Relaxed structures: Cd5S3Se2

Films of Cd5S3Se2 with (100) faces were cut to different thicknesses. Each has the bulk's composition, and bare surfaces. Indices refer to the conventional cell of the ordered crystal (Immm). On the cubic axes of the simpler crystal in which S and Se aren't told apart, (100) is of the type {110}. The in-plane lattice was held at the bulk's, and all atoms relaxed.

The (100) surface of Cd5S3Se2 (Immm), 3.9 Å film, relaxed in r2SCAN:
20
Lattice="19.6243 0 0 0 5.5537 0 0 0 14.9354" pbc="T T F"
S 9.812 0 4.573
Cd 9.812 2.777 5.047
Se 5.224 0 5.88
Se 14.4 0 5.88
Cd 7.816 0 6.09
Cd 11.808 0 6.09
Cd 5.466 2.777 6.55
Cd 14.158 2.777 6.55
S 7.94 2.777 6.69
S 11.684 2.777 6.69
S 1.872 0 8.245
S 17.752 0 8.245
Cd 4.346 0 8.386
Cd 15.278 0 8.386
Cd 1.996 2.777 8.845
Cd 17.628 2.777 8.845
Se 4.588 2.777 9.055
Se 15.036 2.777 9.055
Cd 0 0 9.888
S 0 2.777 10.362

The (100) surface of Cd5S3Se2 (Immm), 3.9 Å film, relaxed in PBEsol:
20
Lattice="19.4389 0 0 0 5.5016 0 0 0 14.9354" pbc="T T F"
S 9.719 0 4.598
Cd 9.719 2.751 5.058
Se 5.181 0 5.89
Se 14.258 0 5.89
Cd 7.752 0 6.119
Cd 11.687 0 6.119
Cd 5.416 2.751 6.56
Cd 14.022 2.751 6.56
S 7.876 2.751 6.716
S 11.563 2.751 6.716
S 1.843 0 8.22
S 17.595 0 8.22
Cd 4.303 0 8.376
Cd 15.136 0 8.376
Cd 1.968 2.751 8.816
Cd 17.471 2.751 8.816
Se 4.539 2.751 9.046
Se 14.9 2.751 9.046
Cd 0 0 9.877
S 0 2.751 10.337

The (100) surface of Cd5S3Se2 (Immm), 5.8 Å film, relaxed in r2SCAN:
30
Lattice="19.6243 0 0 0 5.5537 0 0 0 16.8707" pbc="T T F"
Se 5.896 0 6.427
Se 13.728 0 6.427
S 1.927 0 6.536
S 9.812 0 6.545
S 17.697 0 6.536
Cd 1.914 2.777 6.626
Cd 5.981 2.777 6.565
Cd 13.643 2.777 6.565
Cd 17.71 2.777 6.626
Cd 9.812 2.777 6.677
Cd 0 0 8.435
Cd 3.844 0 8.435
Cd 7.895 0 8.435
Cd 11.729 0 8.435
Cd 15.78 0 8.435
S 0 2.777 8.435
Se 3.958 2.777 8.435
S 7.865 2.777 8.435
S 11.759 2.777 8.435
Se 15.666 2.777 8.435
Cd 1.914 2.777 10.245
Cd 9.812 2.777 10.194
Cd 17.71 2.777 10.245
S 1.927 0 10.335
S 9.812 0 10.325
S 17.697 0 10.335
Cd 5.981 2.777 10.306
Cd 13.643 2.777 10.306
Se 5.896 0 10.444
Se 13.728 0 10.444

The (100) surface of Cd5S3Se2 (Immm), 5.8 Å film, relaxed in PBEsol:
30
Lattice="19.4389 0 0 0 5.5016 0 0 0 16.8707" pbc="T T F"
Se 5.838 0 6.457
Se 13.601 0 6.457
S 1.911 0 6.559
S 9.719 0 6.567
S 17.528 0 6.559
Cd 1.9 2.751 6.642
Cd 5.933 2.751 6.567
Cd 13.506 2.751 6.567
Cd 17.539 2.751 6.642
Cd 9.719 2.751 6.693
Cd 0 0 8.435
Cd 3.805 0 8.435
Cd 7.82 0 8.435
Cd 11.619 0 8.435
Cd 15.634 0 8.435
S 0 2.751 8.435
Se 3.937 2.751 8.435
S 7.79 2.751 8.435
S 11.649 2.751 8.435
Se 15.502 2.751 8.435
Cd 1.9 2.751 10.228
Cd 9.719 2.751 10.178
Cd 17.539 2.751 10.228
S 1.911 0 10.312
S 9.719 0 10.303
S 17.528 0 10.312
Cd 5.933 2.751 10.304
Cd 13.506 2.751 10.304
Se 5.838 0 10.414
Se 13.601 0 10.414

The (100) surface of Cd5S3Se2 (Immm), 7.7 Å film, relaxed in r2SCAN:
40
Lattice="19.6243 0 0 0 5.5537 0 0 0 18.8061" pbc="T T F"
Se 5.933 0 6.25
Se 13.691 0 6.25
S 1.888 0 6.395
S 17.737 0 6.395
S 9.812 0 6.491
Cd 1.898 2.777 6.745
Cd 17.727 2.777 6.745
Cd 5.98 2.777 6.781
Cd 13.644 2.777 6.781
Cd 9.812 2.777 6.855
Cd 3.882 0 7.97
Cd 15.743 0 7.97
Cd 7.869 0 8.15
Cd 11.755 0 8.15
Cd 0 0 8.155
S 0 2.777 8.44
Se 3.915 2.777 8.467
S 7.873 2.777 8.49
S 11.751 2.777 8.49
Se 15.71 2.777 8.467
S 1.939 0 10.316
Se 5.897 0 10.339
Se 13.727 0 10.339
S 17.685 0 10.316
S 9.812 0 10.366
Cd 1.943 2.777 10.656
Cd 9.812 2.777 10.651
Cd 17.681 2.777 10.656
Cd 5.93 2.777 10.836
Cd 13.694 2.777 10.836
Cd 0 0 11.951
Cd 3.832 0 12.025
Cd 15.792 0 12.025
Cd 7.915 0 12.061
Cd 11.71 0 12.061
S 0 2.777 12.315
S 7.925 2.777 12.411
S 11.7 2.777 12.411
Se 3.879 2.777 12.557
Se 15.745 2.777 12.557

The (100) surface of Cd5S3Se2 (Immm), 7.7 Å film, relaxed in PBEsol:
40
Lattice="19.4389 0 0 0 5.5016 0 0 0 18.8061" pbc="T T F"
Se 5.876 0 6.291
Se 13.563 0 6.291
S 1.869 0 6.434
S 17.57 0 6.434
S 9.719 0 6.521
Cd 1.88 2.751 6.775
Cd 5.928 2.751 6.808
Cd 13.511 2.751 6.808
Cd 17.558 2.751 6.775
Cd 9.719 2.751 6.884
Cd 3.843 0 8.007
Cd 15.596 0 8.007
Cd 0 0 8.182
Cd 7.798 0 8.175
Cd 11.641 0 8.175
S 0 2.751 8.471
Se 3.883 2.751 8.5
S 7.799 2.751 8.52
S 11.64 2.751 8.52
Se 15.556 2.751 8.5
S 1.92 0 10.286
Se 5.837 0 10.306
S 9.719 0 10.336
Se 13.602 0 10.306
S 17.518 0 10.286
Cd 1.922 2.751 10.631
Cd 9.719 2.751 10.624
Cd 17.517 2.751 10.631
Cd 5.876 2.751 10.799
Cd 13.563 2.751 10.799
Cd 0 0 11.922
Cd 3.791 0 11.998
Cd 7.839 0 12.032
Cd 11.6 0 12.032
Cd 15.647 0 11.998
S 0 2.751 12.285
S 7.85 2.751 12.372
S 11.589 2.751 12.372
Se 3.844 2.751 12.515
Se 15.595 2.751 12.515
